Relaxed structures: AgS2

One point defect at a time was put into AgS2: S vacancy (site 1 of 2); Ag vacancy (site 1 of 2). The perfect cell has 24 atoms. Its lattice was held, and the atoms relaxed.

AgS2 (P2/c), relaxed in r2SCAN:
{"group": "P2/c", "cell": {"a": 8.125, "b": 4.145, "c": 8.762, "beta": 121.64}, "sites": [["Ag", "2a", 0, 0, 0], ["Ag", "2f", 0.5, 0.4959, 0.25], ["S", "4g", 0.2098, 0.3512, 0.4523], ["S", "4g", 0.284, 0.089, 0.3003]]}

AgS2 (P2/c), relaxed in PBEsol:
{"group": "P2/c", "cell": {"a": 8.039, "b": 3.994, "c": 8.673, "beta": 122.1}, "sites": [["Ag", "2a", 0, 0, 0], ["Ag", "2f", 0.5, 0.4914, 0.25], ["S", "4g", 0.2091, 0.3628, 0.4523], ["S", "4g", 0.2866, 0.0797, 0.3017]]}

AgS2 (P2/c), relaxed in r2SCAN+D4:
{"group": "P2/c", "cell": {"a": 8.099, "b": 4.068, "c": 8.744, "beta": 121.74}, "sites": [["Ag", "2a", 0, 0, 0], ["Ag", "2f", 0.5, 0.4954, 0.25], ["S", "4g", 0.2095, 0.3561, 0.4517], ["S", "4g", 0.284, 0.0851, 0.301]]}

A neutral S vacancy (site 1 of 2) in AgS2 (P2/c), 24-atom cell, relaxed in r2SCAN:
23
Lattice="0 -8.2907 0 8.1253 0 -0.0059 3.5343 4.1454 7.4574" pbc="T T T"
Ag 8.122 -8.257 0.005
S 6.289 -5.543 0.379
S 6.166 -1.359 0.433
Ag 2.102 -2.124 0.464
S 4.957 -4.523 1.496
S 4.969 -0.292 1.652
Ag 2.95 -6.367 1.923
S 1.084 -0.577 2.146
S 9.174 -4.624 2.302
S 7.803 -5.629 3.426
S 7.842 -1.5 3.39
Ag 5.881 -4.129 3.734
Ag 5.913 0.047 3.903
S 3.92 -2.707 4.075
S 3.96 1.503 4.172
S 2.652 -3.751 5.218
S 2.661 0.441 5.319
Ag 8.748 -1.94 5.669
Ag 8.564 1.922 5.786
S 6.795 -3.726 5.979
S 6.509 0.465 6.285
S 5.477 -2.657 7.117
Ag 3.795 -0.067 7.448

A neutral S vacancy (site 1 of 2) in AgS2 (P2/c), 24-atom cell, relaxed in PBEsol:
23
Lattice="0 -7.9871 0 8.0394 0 -0.0393 3.4662 3.9935 7.3295" pbc="T T T"
Ag 8.046 -7.938 -0.021
Ag 0.16 -3.99 0.069
S 6.182 -5.404 0.373
Ag 2.13 -2.076 0.38
S 6.134 -1.384 0.394
S 4.843 -4.339 1.471
S 4.891 -0.304 1.589
Ag 2.875 -6.099 1.896
S 1.124 -0.57 2.085
S 9.046 -4.373 2.27
S 7.769 -1.513 3.284
S 7.682 -5.45 3.367
Ag 5.77 -3.972 3.677
Ag 5.861 0.026 3.792
S 3.833 -2.548 3.988
S 3.912 1.465 4.082
S 2.574 -3.63 5.134
S 2.611 0.377 5.232
Ag 8.62 -1.901 5.553
Ag 8.542 1.891 5.614
S 6.67 -3.605 5.899
S 6.559 0.419 6.105
S 5.356 -2.439 6.985

A neutral S vacancy (site 1 of 2) in AgS2 (P2/c), 24-atom cell, relaxed in r2SCAN+D4:
23
Lattice="0 -8.1352 0 8.0994 0 -0.0157 3.514 4.0676 7.4298" pbc="T T T"
Ag 8.091 -8.099 0.003
Ag 0.231 -4.09 0.023
S 6.253 -5.454 0.387
Ag 2.154 -2.092 0.447
S 6.156 -1.381 0.424
S 4.92 -4.422 1.491
S 4.935 -0.324 1.631
Ag 2.928 -6.235 1.917
S 1.096 -0.566 2.136
S 9.13 -4.496 2.303
S 7.766 -5.532 3.404
S 7.83 -1.502 3.36
Ag 5.837 -4.046 3.724
Ag 5.898 0.03 3.867
S 3.87 -2.633 4.055
S 3.954 1.487 4.153
S 2.619 -3.688 5.206
S 2.663 0.421 5.297
Ag 8.697 -1.898 5.654
Ag 8.575 1.899 5.722
S 6.739 -3.672 5.97
S 6.543 0.439 6.223
S 5.432 -2.567 7.086

A neutral Ag vacancy (site 1 of 2) in AgS2 (P2/c), 24-atom cell, relaxed in r2SCAN:
{"group": "P-1", "cell": {"a": 8.125, "b": 8.291, "c": 9.235, "alpha": 116.67, "beta": 112.46, "gamma": 90.0}, "sites": [["Ag", "1f", 0.5, 0, 0.5], ["Ag", "2i", 0.004, 0.2505, 0.0043], ["Ag", "2i", 0.2499, 0.3822, 0.7478], ["Ag", "2i", 0.2517, 0.8825, 0.7487], ["S", "2i", 0.0136, 0.8548, 0.2989], ["S", "2i", 0.0166, 0.3433, 0.3037], ["S", "2i", 0.2396, 0.7982, 0.4479], ["S", "2i", 0.2568, 0.5944, 0.0468], ["S", "2i", 0.2599, 0.3428, 0.4718], ["S", "2i", 0.262, 0.0937, 0.0476], ["S", "2i", 0.485, 0.7998, 0.2009], ["S", "2i", 0.4886, 0.2931, 0.1992]]}

A neutral Ag vacancy (site 1 of 2) in AgS2 (P2/c), 24-atom cell, relaxed in PBEsol:
{"group": "P-1", "cell": {"a": 7.987, "b": 8.039, "c": 9.038, "alpha": 112.31, "beta": 116.22, "gamma": 90.0}, "sites": [["Ag", "1g", 0, 0.5, 0.5], ["Ag", "2i", 0.1312, 0.7491, 0.2509], ["Ag", "2i", 0.2535, 0.0049, 0.0046], ["Ag", "2i", 0.3696, 0.2536, 0.749], ["S", "2i", 0.0419, 0.7437, 0.9523], ["S", "2i", 0.0587, 0.9883, 0.7003], ["S", "2i", 0.1057, 0.5143, 0.8008], ["S", "2i", 0.1552, 0.24, 0.4467], ["S", "2i", 0.3647, 0.7361, 0.5281], ["S", "2i", 0.4, 0.4923, 0.2063], ["S", "2i", 0.4555, 0.2652, 0.0487], ["S", "2i", 0.4576, 0.0177, 0.3056]]}

A neutral Ag vacancy (site 1 of 2) in AgS2 (P2/c), 24-atom cell, relaxed in r2SCAN+D4:
{"group": "P-1", "cell": {"a": 8.099, "b": 8.135, "c": 9.17, "alpha": 116.33, "beta": 112.43, "gamma": 90.0}, "sites": [["Ag", "1f", 0.5, 0, 0.5], ["Ag", "2i", 0.0036, 0.2501, 0.0038], ["Ag", "2i", 0.2504, 0.3822, 0.7473], ["Ag", "2i", 0.2527, 0.8815, 0.7485], ["S", "2i", 0.0149, 0.8561, 0.3001], ["S", "2i", 0.0181, 0.3447, 0.3044], ["S", "2i", 0.24, 0.7934, 0.4466], ["S", "2i", 0.2576, 0.5923, 0.0469], ["S", "2i", 0.2614, 0.3381, 0.4698], ["S", "2i", 0.2626, 0.0922, 0.0476], ["S", "2i", 0.4846, 0.8018, 0.2], ["S", "2i", 0.4871, 0.2976, 0.2026]]}
